Relaxed structures: KNi2Se2

Films of KNi2Se2 with (100) faces were cut to different thicknesses. Each has the bulk's composition, and bare surfaces. The in-plane lattice was held at the bulk's, and all atoms relaxed.

KNi2Se2 (I4/mmm), relaxed in BLYP (SIESTA):
{"group": "I4/mmm", "cell": {"a": 4.091, "c": 13.126}, "sites": [["K", "2a", 0, 0, 0], ["Ni", "4d", 0, 0.5, 0.25], ["Se", "4e", 0, 0, 0.3526]]}

The (100) surface of KNi2Se2 (I4/mmm), 3.9 Å film, relaxed in BLYP (SIESTA):
10
Lattice="13.1254 0 0 0 4.0913 0 0 0 14.9396" pbc="T T F"
Se 2.593 2.046 5.898
Se 10.532 2.046 5.898
Ni 3.316 0 6.761
Ni 9.809 0 6.761
K 0 0 7.041
K 6.563 2.046 7.899
Ni 3.247 2.046 8.179
Ni 9.879 2.046 8.179
Se 3.969 0 9.041
Se 9.156 0 9.041

The (100) surface of KNi2Se2 (I4/mmm), 5.8 Å film, relaxed in BLYP (SIESTA):
15
Lattice="13.1254 0 0 0 4.0913 0 0 0 16.8792" pbc="T T F"
Se 2.33 2.046 6.156
Se 10.796 2.046 6.156
K 6.563 2.046 6.284
Ni 3.077 0 6.939
Ni 10.049 0 6.939
K 0 0 8.44
Se 4.91 0 8.44
Se 8.216 0 8.44
Ni 3.486 2.046 8.44
Ni 9.639 2.046 8.44
Ni 3.077 0 9.94
Ni 10.049 0 9.94
K 6.563 2.046 10.595
Se 2.33 2.046 10.723
Se 10.796 2.046 10.723

The (100) surface of KNi2Se2 (I4/mmm), 7.8 Å film, relaxed in BLYP (SIESTA):
20
Lattice="13.1254 0 0 0 4.0913 0 0 0 18.8188" pbc="T T F"
Se 2.776 2.046 5.935
Se 10.349 2.046 5.935
K 6.563 2.046 6.474
Ni 3.482 0 6.794
Ni 9.644 0 6.794
K 0 0 7.324
Ni 3.54 2.046 8.334
Ni 9.586 2.046 8.334
Se 4.794 0 8.756
Se 8.331 0 8.756
Se 1.769 2.046 10.063
Se 11.357 2.046 10.063
Ni 3.023 0 10.485
Ni 10.103 0 10.485
K 6.563 2.046 11.495
Ni 3.081 2.046 12.025
Ni 10.044 2.046 12.025
K 0 0 12.345
Se 3.786 0 12.884
Se 9.339 0 12.884
